Computed properties of Al5P4As (R3m)

This crystal was modelled from In5P4As (R3m; itself made from InP by substitution) by replacing In by Al.

How was it computed?
PBEsol: plane-wave DFT (Quantum ESPRESSO), gave the structure
PET-MAD-S 1.6+D3(BJ): machine-learned potential, relaxed for itself
r2SCAN: meta-GGA DFT (VASP), at the PBEsol geometry

Computing times, on virtual CPUs of a shared server
Method | k-points | One run
PBEsol (Quantum ESPRESSO) | 8×8×8 | 2.6 min on 8 CPUs
r2SCAN (VASP) | 8×8×8 | not given
PET-MAD-S 1.6+D3(BJ) | n/a | under 1 s on 1 CPU
One run is the wall time to compute the 10-atom cell from scratch, at fixed geometry with those k-points, plus any analysis of its bands, orbitals and charges, which differs between methods.

The formation energy's elemental references include orthorhombic P.

Where are the atoms?
The crystal is trigonal (R3m). Its primitive cell in extended XYZ format, in Å:
10
Lattice="-3.8955 0 0 1.9477 -3.3736 0 1.9477 1.1245 15.9056" pbc="T T T"
P 0 0 2.369
P -1.948 -1.125 5.513
P 0 0 11.989
P 1.948 -1.125 15.131
As 0 -2.249 8.737
Al 0 0 0
Al -1.948 -1.125 3.143
Al 0 -2.249 6.285
Al 0 0 9.622
Al 1.948 -1.125 12.762

What does the calculation predict?
Property | Method and value
Band gap (eV) | PBEsol gives 1.17, r2SCAN gives 1.61
Formation energy (eV/atom) | PBEsol gives −0.546, PET-MAD-S 1.6+D3(BJ) gives −0.689
Volume per atom (Å³) | PBEsol gives 20.90, PET-MAD-S 1.6+D3(BJ) gives 20.69
Bulk modulus (GPa) | PET-MAD-S 1.6+D3(BJ) gives 80
Harmonic-mean electron mass (m_e) | r2SCAN gives 0.324
Harmonic-mean hole mass (m_e) | r2SCAN gives 0.39

In PBEsol the gap is indirect; the valence edge is mainly As p; the conduction edge is mainly Al p and P s.

What is known of its stability?
At 0 K, PET-MAD-S 1.6+D3(BJ) finds no imaginary vibration in a supercell of 40 atoms.